Relaxed structures: SiS2

In SiS2, every Si atom was replaced by Ge or Sn. Each began in the structure of SiS2, and the atoms and the lattice relaxed within its symmetry.

SiS2 (Ibam), relaxed in rev-vdW-DF2 (Quantum ESPRESSO):
{"group": "Ibam", "cell": {"a": 5.505, "b": 9.491, "c": 5.578}, "sites": [["S", "8j", 0.2148, 0.1198, 0.5], ["Si", "4a", 0, 0, 0.25]]}

GeS2 (Ibam), relaxed in r2SCAN+D3(BJ) (VASP):
{"group": "Ibam", "cell": {"a": 5.91, "b": 8.909, "c": 5.85}, "sites": [["Ge", "4a", 0, 0, 0.25], ["S", "8j", 0.2097, 0.127, 0.5]]}

GeS2 (Ibam), relaxed in rev-vdW-DF2 (Quantum ESPRESSO):
{"group": "Ibam", "cell": {"a": 5.859, "b": 8.962, "c": 5.906}, "sites": [["Ge", "4a", 0, 0, 0.25], ["S", "8j", 0.2147, 0.1275, 0.5]]}

SnS2 (Ibam), relaxed in rev-vdW-DF2 (Quantum ESPRESSO):
{"group": "Ibam", "cell": {"a": 6.106, "b": 8.829, "c": 6.503}, "sites": [["S", "8j", 0.2265, 0.1358, 0.5], ["Sn", "4a", 0, 0, 0.25]]}

GeS2 (Ibam), held on the lattice of SiS2, relaxed in r2SCAN+D3(BJ) (VASP):
{"group": "Ibam", "cell": {"a": 5.488, "b": 9.583, "c": 5.512}, "sites": [["Ge", "4a", 0, 0, 0.25], ["S", "8j", 0.2251, 0.1255, 0.5]]}

GeS2 (Ibam), held on the lattice of SiS2, relaxed in rev-vdW-DF2 (Quantum ESPRESSO):
{"group": "Ibam", "cell": {"a": 5.507, "b": 9.488, "c": 5.579}, "sites": [["Ge", "4a", 0, 0, 0.25], ["S", "8j", 0.2279, 0.1277, 0.5]]}
